Monoclinic OsRuAs4 from first principles

The starting structure is that of RuP2 (Pnnm), with half of the Ru replaced by Os and P replaced by As in one ordered arrangement.

The geometry is from PBE (GPAW, 550 eV cutoff) under symmetry constraints. Single-point runs followed with G0W0@PBE (VASP) and GLLB-SC (GPAW). Values from the machine-learned potential PET-MAD-S 1.6 follow a separate relaxation.

Computing times, on virtual CPUs of a shared server
Method | k-points | One run
PBE (GPAW) | 5×9×4 | 88 s on 2 CPUs
GLLB-SC (GPAW) | 5×9×4 | 65 s on 2 CPUs
HSE06 (VASP) | 3×5×3 | not given
G0W0@PBE (VASP) | 2×4×2 | not given
PET-MAD-S 1.6 | n/a | under 1 s on 1 CPU
One run is the wall time to compute the 6-atom cell from scratch, at fixed geometry with those k-points, plus any analysis of its bands, orbitals and charges, which differs between methods.

The G0W0@PBE k-mesh misses a band edge, which was reached by a step of 0.17 eV along the PBE bands. Spin-orbit coupling is left out of the properties listed below, though the crystal holds Os. In PBE, the conduction edge lies off the points of symmetry and was only roughly located, which at times puts the electron mass 10% or more off. In GLLB-SC, the valence edge lies off the points of symmetry and was only roughly located, which at times puts the hole mass 10% or more off. A review of the runs doubts the band gap from HSE06 (VASP), as the step to a band edge, which was taken from another method's bands, may not hold here.

The crystal is monoclinic (P2/m). Its primitive cell in POSCAR format:
OsRuAs4
1.0
-0.0063 5.4785 0
0 0 -3.0298
-6.2461 0.0002 0
As Ru Os
4 1 1
Direct
0.3288 0.5 0.8655
0.6712 0.5 0.1345
0.1706 0 0.3647
0.8294 0 0.6353
0 0 0
0.5 0.5 0.5

At 0 K, PBE finds no imaginary vibration at the zone centre.

Property | Method and value
Band gap (eV) | PBE gives 0.45, G0W0@PBE gives 0.89, GLLB-SC gives 0.79
Formation energy (eV/atom) | PBE gives −0.292, PET-MAD-S 1.6 gives −0.360
Volume per atom (Å³) | PBE gives 17.28, PET-MAD-S 1.6 gives 17.11
Bulk modulus (GPa) | PBE gives 158, PET-MAD-S 1.6 gives 154
Harmonic-mean electron mass (m_e) | PBE gives 0.341
Harmonic-mean hole mass (m_e) | GLLB-SC gives 0.28
Shear modulus (GPa) | PBE gives 113, PET-MAD-S 1.6 gives 121

In PBE the gap is indirect; the valence edge is mainly Os d and As p. The hybrid HSE06 in the program VASP disagrees on the band gap, giving 1.19 eV.